Computed properties of Ru2PdNiSiGe3 (Cm)

This crystal was modelled from Ru2PdNiGe4 (Pm; itself made from NiGe by substitution) by replacing 25% of the Ge by Si in an ordered pattern.

The DFT code relaxed the cell in r2SCAN, with the DFT code's soft PAW datasets, plane waves to 500 eV, Gaussian smearing of 0.1 eV. A copy was also relaxed with the hybrid HSE06 and PBEsol.

Computing times, on virtual CPUs of a shared AMD EPYC server
Method | k-points | One run
r2SCAN | 6×6×6 | 2.8 min on 2 CPUs
PBEsol | 6×6×6 | 3.4 min on 1 CPU
r2SCAN (second run) | 6×6×6 | 1.9 min on 2 CPUs
HSE06 | 6×6×6 | 1.7 min on 16 CPUs
One run is the wall time to compute the 16-atom cell from scratch, at fixed geometry with those k-points, plus any analysis of its bands, orbitals and charges, which differs between methods.

The properties listed below are for a state with no moment on Ni. HSE06 tends to make a metal's bands too wide and its moments too large, so a GGA is often nearer to measurement. The density of states is a broadened average over interpolated bands, and can be 20% or more from the value at the Fermi level itself.

Method | Formation energy (eV/atom) | Volume per atom (Å³) | Density of states within 0.4 eV of E_F (states/eV per atom)
r2SCAN | −0.354 | 14.44 | 0.33
HSE06 | −0.488 | 14.27 | 0.20
PBEsol | −0.415 | 14.17 | 0.38

It has no band gap in r2SCAN. It has none in HSE06 either.

At 0 K, the machine-learned potential PET-OMat-S finds no imaginary vibration in a supercell of 64 atoms. Its r2SCAN energy of mixing from Ru2PdNiGe4 and Ru2PdNiSi4 in the Pm structure is +6 meV/atom.

The crystal is monoclinic (Cm). Its primitive cell in POSCAR format:
Ru2PdNiSiGe3
1.0
0 -6.3607 0
5.6274 -3.1803 -0.0117
-0.0132 3.1803 6.4561
Ni Si Ge Ru Pd
2 2 6 4 2
Direct
0.4023 0.9969 0.8014
0.8882 0.0097 0.786
0.6925 0.6699 0.055
0.6185 0.2066 0.4436
0.1809 0.6907 0.0525
0.0645 0.3096 0.937
0.5629 0.3096 0.937
0.1233 0.1943 0.4409
0.6302 0.8112 0.5717
0.1303 0.8112 0.5717
0.0981 0.5045 0.7007
0.5998 0.5032 0.7029
0.6504 0.4975 0.3007
0.1528 0.4975 0.3007
0.3696 0.9937 0.1991
0.8358 0.9937 0.1991